Relaxed structures: CaAl2O4

In CaAl2O4, one Ca atom in 4 was replaced by Ni or Rh. All runs used one cell of 28 atoms, in which the atoms and the lattice relaxed.

CaAl2O4 (P21/m), relaxed in r2SCAN+rVV10:
{"group": "P2_1/m", "cell": {"a": 5.551, "b": 3.751, "c": 7.035, "beta": 101.4}, "sites": [["Al", "2e", 0.1559, 0.75, 0.1125], ["Al", "2e", 0.3462, 0.25, 0.8708], ["Ca", "2e", 0.2312, 0.25, 0.4283], ["O", "2e", 0.0421, 0.25, 0.6964], ["O", "2e", 0.1435, 0.25, 0.0749], ["O", "2e", 0.3578, 0.75, 0.9279], ["O", "2e", 0.4432, 0.75, 0.3071]]}

CaAl2O4 (P21/m), relaxed in HISS:
{"group": "P2_1/m", "cell": {"a": 5.53, "b": 3.749, "c": 7.024, "beta": 101.39}, "sites": [["Al", "2e", 0.1558, 0.75, 0.112], ["Al", "2e", 0.3464, 0.25, 0.8716], ["Ca", "2e", 0.231, 0.25, 0.4273], ["O", "2e", 0.0426, 0.25, 0.6977], ["O", "2e", 0.1433, 0.25, 0.0744], ["O", "2e", 0.3579, 0.75, 0.9287], ["O", "2e", 0.4431, 0.75, 0.3058]]}

Ni substituting for Ca in CaAl2O4 (P21/m), 1 in 4, spin-polarized, relaxed in HSE06 (doubtful: the result may have an error that comes from the set-up or the analysis):
28
Lattice="-5.5628 3.7575 0.05 5.5628 3.7575 -0.05 1.4377 -3.7575 -6.8533" pbc="T T T"
O -0.697 -0.939 -6.361
O 4.88 -0.939 -6.4
O 2.107 -0.939 -6.275
O 2.117 2.818 -6.31
Al 2.096 0.926 -6.057
Al -0.683 0.949 -5.972
Al 4.879 0.93 -6.022
Al -3.467 0.953 -6.007
O 0.743 1.006 -4.785
O 0.743 4.63 -4.785
O 3.471 0.847 -4.739
O -2.092 1.032 -4.689
Ni -2.76 2.818 -4.066
Ca 2.046 2.818 -3.906
Ca -0.555 0.861 -2.923
Ca -0.555 4.775 -2.923
O -2.103 2.818 -2.157
O 0.62 2.818 -2.053
O 3.489 2.818 -2.128
O 0.592 -0.939 -2.035
Al -3.514 2.818 -0.897
Al 2.083 2.818 -0.891
Al -0.758 2.818 -0.776
Al 4.821 2.818 -0.794
O -0.731 0.953 -0.507
O -0.731 4.683 -0.507
O 2.043 4.691 -0.491
O -3.52 4.703 -0.441

Ni substituting for Ca in CaAl2O4 (P21/m), 1 in 4, spin-polarized, relaxed in PBEsol (doubtful: the result may have an error that comes from the set-up or the analysis):
28
Lattice="-5.59 3.7597 0.0538 5.59 3.7597 -0.0538 1.4494 -3.7597 -6.8529" pbc="T T T"
O -0.7 -0.94 -6.354
O 4.898 -0.94 -6.407
O 2.125 -0.94 -6.284
O 2.132 2.82 -6.297
Al 2.1 0.916 -6.04
Al 4.905 0.928 -6.027
Al -3.49 0.964 -5.986
Al -0.685 0.952 -5.973
O 0.736 1.029 -4.779
O 0.736 4.61 -4.779
O 3.489 0.843 -4.727
O -2.101 1.037 -4.674
Ni -2.617 2.82 -4.041
Ca 2.037 2.82 -3.902
Ca -0.538 0.852 -2.928
Ca -0.538 4.788 -2.928
O -2.112 2.82 -2.155
O 0.615 2.82 -2.072
O 3.501 2.82 -2.149
O 0.577 -0.94 -2.037
Al -3.549 2.82 -0.896
Al 2.086 2.82 -0.904
Al -0.76 2.82 -0.781
Al 4.837 2.82 -0.801
O -0.74 0.955 -0.514
O -0.74 4.685 -0.514
O 2.045 4.697 -0.496
O -3.545 4.702 -0.442

Ni substituting for Ca in CaAl2O4 (P21/m), 1 in 4, spin-polarized, relaxed in r2SCAN (doubtful: the result may have an error that comes from the set-up or the analysis):
28
Lattice="-5.5739 3.75 0.0495 5.5739 3.75 -0.0495 1.4399 -3.75 -6.8596" pbc="T T T"
O -0.699 -0.937 -6.365
O 4.891 -0.937 -6.405
O 2.11 -0.937 -6.278
O 2.121 2.812 -6.315
Al 2.101 0.924 -6.06
Al -0.684 0.947 -5.975
Al 4.889 0.928 -6.024
Al -3.473 0.951 -6.01
O 0.746 1.004 -4.786
O 0.746 4.621 -4.786
O 3.477 0.847 -4.743
O -2.097 1.028 -4.694
Ni 2.795 -0.937 -4.115
Ca 2.05 2.812 -3.904
Ca -0.561 0.865 -2.93
Ca -0.561 4.76 -2.93
O -2.106 2.812 -2.159
O 0.621 2.812 -2.055
O 3.498 2.812 -2.131
O 0.593 -0.937 -2.041
Al -3.522 2.812 -0.905
Al 2.089 2.812 -0.895
Al -0.758 2.812 -0.777
Al 4.833 2.812 -0.798
O -0.731 0.951 -0.508
O -0.731 4.674 -0.508
O 2.048 4.682 -0.493
O -3.526 4.693 -0.444

Ni substituting for Ca in CaAl2O4 (P21/m), 1 in 4, spin-polarized, relaxed in r2SCAN+rVV10 (doubtful: the result may have an error that comes from the set-up or the analysis):
28
Lattice="-5.5624 3.7391 0.0457 5.5624 3.7391 -0.0457 1.4324 -3.7391 -6.8411" pbc="T T T"
O 4.877 -0.935 -6.38
O -0.702 -0.935 -6.343
O 2.102 -0.935 -6.259
O 2.113 2.804 -6.299
Al -3.468 0.947 -5.997
Al -0.687 0.943 -5.955
Al 2.094 0.923 -6.043
Al 4.875 0.926 -6.001
O 0.744 0.998 -4.768
O 0.744 4.611 -4.768
O 3.464 0.848 -4.726
O -2.099 1.022 -4.68
Ni 2.759 -0.935 -4.1
Ca 2.048 2.804 -3.891
Ca -0.568 0.866 -2.924
Ca -0.568 4.743 -2.924
O -2.099 2.804 -2.157
O 0.621 2.804 -2.052
O 3.494 2.804 -2.126
O 0.596 -0.935 -2.045
Al -3.513 2.804 -0.91
Al 2.086 2.804 -0.894
Al -0.756 2.804 -0.775
Al 4.825 2.804 -0.795
O -0.728 0.948 -0.509
O -0.728 4.661 -0.509
O 2.046 4.668 -0.495
O -3.517 4.68 -0.45

Ni substituting for Ca in CaAl2O4 (P21/m), 1 in 4, spin-polarized, relaxed in HISS (doubtful: the result may have an error that comes from the set-up or the analysis):
28
Lattice="-5.5421 3.7397 0.0429 5.5421 3.7397 -0.0429 1.4238 -3.7397 -6.8291" pbc="T T T"
O 4.854 -0.935 -6.374
O -0.703 -0.935 -6.341
O 2.089 -0.935 -6.252
O 2.1 2.805 -6.289
Al -3.462 0.948 -5.993
Al -0.69 0.944 -5.951
Al 2.08 0.922 -6.036
Al 4.852 0.926 -5.994
O 0.732 0.999 -4.772
O 0.732 4.61 -4.772
O 3.446 0.841 -4.722
O -2.096 1.029 -4.679
Ni 2.773 -0.935 -4.092
Ca 2.039 2.805 -3.893
Ca -0.561 0.859 -2.913
Ca -0.561 4.75 -2.913
O -2.093 2.805 -2.152
O 3.479 2.805 -2.113
O 0.595 -0.935 -2.027
O 0.62 2.805 -2.042
Al -3.499 2.805 -0.899
Al 2.076 2.805 -0.886
Al -0.752 2.805 -0.773
Al 4.805 2.805 -0.786
O -0.727 0.948 -0.507
O -0.727 4.661 -0.507
O 2.037 4.669 -0.487
O -3.505 4.681 -0.444

Rh substituting for Ca in CaAl2O4 (P21/m), 1 in 4, spin-polarized, relaxed in HSE06:
28
Lattice="-5.5429 3.7503 0.011 5.5429 3.7503 -0.011 1.3841 -3.7503 -6.8846" pbc="T T T"
O -0.702 -0.938 -6.397
O 4.848 -0.938 -6.388
O 2.075 2.813 -6.378
O 2.073 -0.938 -6.35
Al -3.448 0.941 -6.082
Al 2.094 0.935 -6.093
Al -0.715 0.934 -6.003
Al 4.828 0.941 -6.014
O -2.123 0.92 -4.76
O 0.731 0.947 -4.791
O 3.42 0.955 -4.771
O 0.731 4.679 -4.791
Rh 2.073 -0.938 -3.988
Ca 2.073 2.813 -3.921
Ca -0.685 0.933 -2.951
Ca -0.685 4.692 -2.951
O 0.666 -0.938 -2.107
O -2.051 2.813 -2.128
O 0.649 2.813 -2.071
O 3.516 2.813 -2.11
Al -3.451 2.813 -0.908
Al 2.104 2.813 -0.885
Al -0.712 2.813 -0.775
Al 4.836 2.813 -0.778
O -0.692 0.94 -0.509
O -3.463 4.694 -0.481
O -0.692 4.685 -0.509
O 2.08 4.682 -0.492

Rh substituting for Ca in CaAl2O4 (P21/m), 1 in 4, spin-polarized, relaxed in PBEsol:
28
Lattice="-5.5561 3.7506 0.0114 5.5561 3.7506 -0.0114 1.3879 -3.7506 -6.8757" pbc="T T T"
O -0.704 -0.938 -6.385
O 4.859 -0.938 -6.371
O 2.081 2.813 -6.366
O 2.079 -0.938 -6.331
Al -3.455 0.941 -6.061
Al 2.101 0.934 -6.073
Al -0.717 0.934 -5.99
Al 4.839 0.942 -6.002
O 0.732 0.957 -4.771
O 3.43 0.969 -4.75
O 0.732 4.669 -4.771
O -2.126 0.906 -4.739
Rh 2.077 -0.938 -3.984
Ca 2.078 2.813 -3.907
Ca -0.685 0.932 -2.953
Ca -0.685 4.694 -2.953
O 0.663 -0.938 -2.119
O -2.055 2.813 -2.142
O 0.649 2.813 -2.08
O 3.528 2.813 -2.121
Al -3.461 2.813 -0.922
Al 2.111 2.813 -0.893
Al -0.715 2.813 -0.781
Al 4.848 2.813 -0.782
O -0.694 0.941 -0.514
O -3.472 4.695 -0.486
O -0.694 4.685 -0.514
O 2.084 4.682 -0.498

Rh substituting for Ca in CaAl2O4 (P21/m), 1 in 4, spin-polarized, relaxed in r2SCAN:
28
Lattice="-5.5552 3.7448 0.0134 5.5552 3.7448 -0.0134 1.3902 -3.7448 -6.8961" pbc="T T T"
O -0.699 -0.936 -6.407
O 2.081 -0.936 -6.359
O 4.861 -0.936 -6.399
O 2.082 2.809 -6.389
Al -3.452 0.938 -6.089
Al 2.103 0.934 -6.102
Al -0.714 0.933 -6.011
Al 4.842 0.94 -6.024
O -2.122 0.911 -4.768
O 0.735 0.951 -4.8
O 3.433 0.962 -4.782
O 0.735 4.666 -4.8
Rh 2.076 -0.936 -3.989
Ca 2.079 2.809 -3.922
Ca -0.684 0.931 -2.96
Ca -0.684 4.686 -2.96
O 0.664 -0.936 -2.108
O -2.055 2.809 -2.129
O 0.65 2.809 -2.075
O 3.524 2.809 -2.114
Al -3.459 2.809 -0.912
Al 2.109 2.809 -0.891
Al -0.714 2.809 -0.777
Al 4.846 2.809 -0.782
O -0.693 0.939 -0.51
O -3.472 4.687 -0.482
O -0.693 4.678 -0.51
O 2.084 4.675 -0.495

Rh substituting for Ca in CaAl2O4 (P21/m), 1 in 4, spin-polarized, relaxed in r2SCAN+rVV10:
28
Lattice="-5.5459 3.7348 0.0082 5.5459 3.7348 -0.0082 1.3814 -3.7348 -6.8775" pbc="T T T"
O -0.705 -0.934 -6.385
O 4.846 -0.934 -6.375
O 2.073 2.801 -6.37
O 2.071 -0.934 -6.34
Al -3.454 0.936 -6.076
Al 2.092 0.932 -6.084
Al -0.719 0.931 -5.993
Al 4.827 0.936 -6.001
O -2.128 0.91 -4.754
O 0.727 0.951 -4.784
O 3.418 0.957 -4.762
O 0.727 4.652 -4.784
Rh 2.072 -0.934 -3.975
Ca 2.071 2.801 -3.91
Ca -0.687 0.93 -2.954
Ca -0.687 4.672 -2.954
O 0.665 -0.934 -2.107
O -2.049 2.801 -2.127
O 0.649 2.801 -2.073
O 3.52 2.801 -2.11
Al -3.453 2.801 -0.915
Al 2.106 2.801 -0.891
Al -0.713 2.801 -0.776
Al 4.839 2.801 -0.778
O -0.692 0.936 -0.512
O -3.465 4.674 -0.488
O -0.692 4.666 -0.512
O 2.081 4.663 -0.496

Rh substituting for Ca in CaAl2O4 (P21/m), 1 in 4, spin-polarized, relaxed in HISS:
28
Lattice="-5.523 3.7342 0.0056 5.523 3.7342 -0.0056 1.3725 -3.7342 -6.8602" pbc="T T T"
O -0.706 -0.934 -6.374
O 4.825 -0.934 -6.364
O 2.061 2.801 -6.355
O 2.058 -0.934 -6.328
Al -3.444 0.936 -6.069
Al 2.079 0.931 -6.075
Al -0.719 0.932 -5.98
Al 4.804 0.935 -5.986
O 0.721 0.937 -4.778
O 3.398 0.941 -4.754
O 0.721 4.664 -4.778
O -2.125 0.926 -4.749
Rh 2.065 -0.934 -3.966
Ca 2.06 2.801 -3.91
Ca -0.688 0.932 -2.94
Ca -0.688 4.67 -2.94
O 0.668 -0.934 -2.099
O -2.042 2.801 -2.117
O 0.648 2.801 -2.062
O 3.504 2.801 -2.097
Al -3.437 2.801 -0.905
Al 2.096 2.801 -0.881
Al -0.709 2.801 -0.772
Al 4.821 2.801 -0.774
O -0.688 0.935 -0.51
O -3.45 4.673 -0.482
O -0.688 4.666 -0.51
O 2.073 4.663 -0.488
